Relaxed structures: In2SbBi

Sheets with different numbers of (001) layers were taken from layered In2SbBi, stacked as in the bulk. Each sheet stands free in vacuum, and its atoms and in-plane lattice relaxed.

A sheet of In2SbBi (P4mm), 1 layer, unstable to distortion according to a learned potential, relaxed in PBE+D3(BJ) (GPAW):
4
Lattice="4.589 0 0 0 4.589 0 0 0 16.7529" pbc="T T F"
Sb 0 0 6.452
In 2.295 0 8.324
In 0 2.295 8.324
Bi 2.295 2.295 10.309

A sheet of In2SbBi (P4mm), 2 layers, relaxed in PBE+D3(BJ) (GPAW):
8
Lattice="4.7168 0 0 0 4.7168 0 0 0 21.7442" pbc="T T F"
Sb 0 0 6.473
In 2.358 0 8.261
In 0 2.358 8.261
Bi 2.358 2.358 10.259
Sb 0 0 11.486
In 2.358 0 13.382
In 0 2.358 13.382
Bi 2.358 2.358 15.278

A sheet of In2SbBi (P4mm), 4 layers, relaxed in PBE+D3(BJ) (GPAW):
16
Lattice="4.7955 0 0 0 4.7955 0 0 0 31.7267" pbc="T T F"
Sb 0 0 6.66
In 2.398 0 8.408
In 0 2.398 8.408
Bi 2.398 2.398 10.386
Sb 0 0 11.485
In 2.398 0 13.341
In 0 2.398 13.341
Bi 2.398 2.398 15.274
Sb 0 0 16.461
In 2.398 0 18.297
In 0 2.398 18.297
Bi 2.398 2.398 20.239
Sb 0 0 21.342
In 2.398 0 23.208
In 0 2.398 23.208
Bi 2.398 2.398 25.066
